Relaxed structures: TaPt2S4Se2

In TaPt2S4Se2, one Se atom in 8 was replaced by P or I. All runs used one cell of 36 atoms, in which the atoms and the lattice relaxed.

P substituting for Se in TaPt2S4Se2 (P-3m1), 1 in 8, relaxed in PBE+D3(BJ) (VASP):
{"group": "P3m1", "cell": {"a": 7.086, "c": 15.633}, "sites": [["P", "1a", 0, 0, 0.7297], ["Pt", "1b", "1/3", "2/3", 0.3546], ["Pt", "1b", "1/3", "2/3", 0.6489], ["Pt", "3d", 0.3287, 0.1643, 0.6499], ["Pt", "3d", 0.3333, 0.1667, 0.3544], ["S", "1a", 0, 0, 0.0906], ["S", "1a", 0, 0, 0.4329], ["S", "1c", "2/3", "1/3", 0.5657], ["S", "1c", "2/3", "1/3", 0.9055], ["S", "3d", 0.0012, 0.5006, 0.0902], ["S", "3d", 0.1654, 0.3309, 0.9044], ["S", "3d", 0.1659, 0.3318, 0.5713], ["S", "3d", 0.5005, 0.001, 0.4332], ["Se", "1c", "2/3", "1/3", 0.2644], ["Se", "3d", 0.1666, 0.3332, 0.2643], ["Se", "3d", 0.5003, 0.0006, 0.7382], ["Ta", "1b", "1/3", "2/3", 0.9966], ["Ta", "3d", 0.3329, 0.1664, 0.9978]]}

I substituting for Se in TaPt2S4Se2 (P-3m1), 1 in 8, relaxed in PBE+D3(BJ) (VASP):
{"group": "P3m1", "cell": {"a": 7.104, "c": 16.043}, "sites": [["I", "1a", 0, 0, 0.7502], ["Pt", "1b", "1/3", "2/3", 0.3523], ["Pt", "1b", "1/3", "2/3", 0.6413], ["Pt", "3d", 0.3333, 0.1666, 0.3513], ["Pt", "3d", 0.3365, 0.1682, 0.6398], ["S", "1a", 0, 0, 0.0956], ["S", "1a", 0, 0, 0.4281], ["S", "1c", "2/3", "1/3", 0.5635], ["S", "1c", "2/3", "1/3", 0.9148], ["S", "3d", 0.1672, 0.3344, 0.5641], ["S", "3d", 0.1673, 0.3347, 0.9159], ["S", "3d", 0.5003, 0.0005, 0.0959], ["S", "3d", 0.5009, 0.0018, 0.4284], ["Se", "1c", "2/3", "1/3", 0.2642], ["Se", "3d", 0.167, 0.334, 0.2645], ["Se", "3d", 0.5004, 0.0007, 0.729], ["Ta", "1b", "1/3", "2/3", 0.0061], ["Ta", "3d", 0.3342, 0.1671, 0.0057]]}
